Relaxed structures: CsAu3Se2

Biaxial strain was applied to CsAu3Se2 in the (10-10) plane. Positive strain is tensile. The atoms and the rest of the lattice relaxed, so that the only stress is the imposed one.

CsAu3Se2 (P-3m1), relaxed in PBEsol (our DFT code):
{"group": "P-3m1", "cell": {"a": 6.154, "c": 5.415}, "sites": [["Au", "3e", 0, 0.5, 0], ["Cs", "1b", 0, 0, 0.5], ["Se", "2d", "1/3", "2/3", 0.6894]]}

CsAu3Se2 (P-3m1), relaxed in RPBE (SIESTA):
{"group": "P-3m1", "cell": {"a": 6.623, "c": 6.12}, "sites": [["Au", "3e", 0, 0.5, 0], ["Cs", "1b", 0, 0, 0.5], ["Se", "2d", "1/3", "2/3", 0.728]]}

CsAu3Se2 (P-3m1), -0.75% biaxial strain in the (10-10) plane, relaxed in PBEsol (our DFT code):
{"group": "C2/m", "cell": {"a": 10.748, "b": 6.108, "c": 5.374, "beta": 90.54}, "sites": [["Au", "2b", 0, 0.5, 0], ["Au", "4e", 0.25, 0.25, 0], ["Cs", "2c", 0, 0, 0.5], ["Se", "4i", 0.1667, 0.5, 0.3127]]}

CsAu3Se2 (P-3m1), -0.75% biaxial strain in the (10-10) plane, relaxed in r2SCAN (our DFT code):
{"group": "C2/m", "cell": {"a": 11.14, "b": 6.326, "c": 5.328, "beta": 90.46}, "sites": [["Au", "2b", 0, 0.5, 0], ["Au", "4e", 0.25, 0.25, 0], ["Cs", "2c", 0, 0, 0.5], ["Se", "4i", 0.1664, 0.5, 0.3032]]}

CsAu3Se2 (P-3m1), -1.5% biaxial strain in the (10-10) plane, relaxed in PBEsol (our DFT code):
{"group": "C2/m", "cell": {"a": 10.842, "b": 6.062, "c": 5.336, "beta": 91.03}, "sites": [["Au", "2b", 0, 0.5, 0], ["Au", "4e", 0.25, 0.25, 0], ["Cs", "2c", 0, 0, 0.5], ["Se", "4i", 0.1666, 0.5, 0.3147]]}

CsAu3Se2 (P-3m1), -1.5% biaxial strain in the (10-10) plane, relaxed in r2SCAN (our DFT code):
{"group": "C2/m", "cell": {"a": 11.24, "b": 6.278, "c": 5.29, "beta": 91.0}, "sites": [["Au", "2b", 0, 0.5, 0], ["Au", "4e", 0.25, 0.25, 0], ["Cs", "2c", 0, 0, 0.5], ["Se", "4i", 0.1663, 0.5, 0.3049]]}

CsAu3Se2 (P-3m1), -2.25% biaxial strain in the (10-10) plane, relaxed in PBEsol (our DFT code):
{"group": "C2/m", "cell": {"a": 10.944, "b": 6.015, "c": 5.295, "beta": 91.54}, "sites": [["Au", "2b", 0, 0.5, 0], ["Au", "4e", 0.25, 0.25, 0], ["Cs", "2c", 0, 0, 0.5], ["Se", "4i", 0.1664, 0.5, 0.3165]]}

CsAu3Se2 (P-3m1), -2.25% biaxial strain in the (10-10) plane, relaxed in PBE (VASP):
{"group": "C2/m", "cell": {"a": 11.541, "b": 6.336, "c": 5.571, "beta": 91.55}, "sites": [["Au", "2b", 0, 0.5, 0], ["Au", "4e", 0.25, 0.25, 0], ["Cs", "2c", 0, 0, 0.5], ["Se", "4i", 0.1661, 0.5, 0.2863]]}

CsAu3Se2 (P-3m1), -2.25% biaxial strain in the (10-10) plane, relaxed in r2SCAN (our DFT code):
{"group": "C2/m", "cell": {"a": 11.353, "b": 6.23, "c": 5.25, "beta": 91.46}, "sites": [["Au", "2b", 0, 0.5, 0], ["Au", "4e", 0.25, 0.25, 0], ["Cs", "2c", 0, 0, 0.5], ["Se", "4i", 0.1659, 0.5, 0.3065]]}

CsAu3Se2 (P-3m1), -2.25% biaxial strain in the (10-10) plane, relaxed in RPBE (SIESTA):
{"group": "C2/m", "cell": {"a": 11.659, "b": 6.478, "c": 5.989, "beta": 91.13}, "sites": [["Au", "2b", 0, 0.5, 0], ["Au", "4e", 0.25, 0.25, 0], ["Cs", "2c", 0, 0, 0.5], ["Se", "4i", 0.1662, 0.5, 0.2788]]}

CsAu3Se2 (P-3m1), -2.25% biaxial strain in the (10-10) plane, other dimensions held, relaxed in PBEsol (our DFT code):
{"group": "C2/m", "cell": {"a": 10.659, "b": 6.015, "c": 5.295, "beta": 90.0}, "sites": [["Au", "2b", 0, 0.5, 0], ["Au", "4e", 0.25, 0.25, 0], ["Cs", "2c", 0, 0, 0.5], ["Se", "4i", 0.165, 0.5, 0.678]]}

CsAu3Se2 (P-3m1), -2.25% biaxial strain in the (10-10) plane, other dimensions held, relaxed in r2SCAN (our DFT code):
{"group": "C2/m", "cell": {"a": 11.039, "b": 6.23, "c": 5.249, "beta": 90.0}, "sites": [["Au", "2b", 0, 0.5, 0], ["Au", "4e", 0.25, 0.25, 0], ["Cs", "2c", 0, 0, 0.5], ["Se", "4i", 0.1649, 0.5, 0.6873]]}
